Relaxed structures: HfZrO4

In HfZrO4, every Zr atom was replaced by Si, Ti, Ge or W. Each began in the structure of HfZrO4, and the atoms and the lattice relaxed within its symmetry.

HfSiO4 (P-4m2), unstable to distortion according to a learned potential, relaxed in PBE (Quantum ESPRESSO):
{"group": "P-4m2", "cell": {"a": 3.317, "c": 5.681}, "sites": [["Hf", "1c", 0.5, 0.5, 0.5], ["O", "2g", 0, 0.5, 0.1256], ["O", "2g", 0, 0.5, 0.6763], ["Si", "1a", 0, 0, 0]]}

HfGeO4 (P-4m2), unstable to distortion according to a learned potential, relaxed in PBE (Quantum ESPRESSO):
{"group": "P-4m2", "cell": {"a": 3.444, "c": 5.478}, "sites": [["Ge", "1a", 0, 0, 0], ["Hf", "1c", 0.5, 0.5, 0.5], ["O", "2g", 0, 0.5, 0.1549], ["O", "2g", 0, 0.5, 0.6765]]}
